Relaxed structures: BaMg2Bi2

A uniaxial stress strained BaMg2Bi2 along [0001]. Positive strain is tensile. The atoms and the rest of the lattice relaxed, so that the only stress is the imposed one.

BaMg2Bi2 (P-3m1), relaxed in LDA (VASP):
{"group": "P-3m1", "cell": {"a": 4.812, "c": 8.105}, "sites": [["Ba", "1a", 0, 0, 0], ["Bi", "2d", "1/3", "2/3", 0.2624], ["Mg", "2d", "1/3", "2/3", 0.6238]]}

BaMg2Bi2 (P-3m1), -1.2% uniaxial strain along [0001], relaxed in LDA (VASP):
{"group": "P-3m1", "cell": {"a": 4.827, "c": 8.008}, "sites": [["Ba", "1a", 0, 0, 0], ["Bi", "2d", "1/3", "2/3", 0.2613], ["Mg", "2d", "1/3", "2/3", 0.6253]]}

BaMg2Bi2 (P-3m1), +1.2% uniaxial strain along [0001], relaxed in LDA (VASP):
{"group": "P-3m1", "cell": {"a": 4.799, "c": 8.202}, "sites": [["Ba", "1a", 0, 0, 0], ["Bi", "2d", "1/3", "2/3", 0.2635], ["Mg", "2d", "1/3", "2/3", 0.6225]]}

BaMg2Bi2 (P-3m1), +2.4% uniaxial strain along [0001], relaxed in LDA (VASP):
{"group": "P-3m1", "cell": {"a": 4.786, "c": 8.299}, "sites": [["Ba", "1a", 0, 0, 0], ["Bi", "2d", "1/3", "2/3", 0.2645], ["Mg", "2d", "1/3", "2/3", 0.6212]]}

BaMg2Bi2 (P-3m1), +2.4% uniaxial strain along [0001], other dimensions held, relaxed in LDA (VASP):
{"group": "P-3m1", "cell": {"a": 4.812, "c": 8.299}, "sites": [["Ba", "1a", 0, 0, 0], ["Bi", "2d", "1/3", "2/3", 0.2646], ["Mg", "2d", "1/3", "2/3", 0.6217]]}
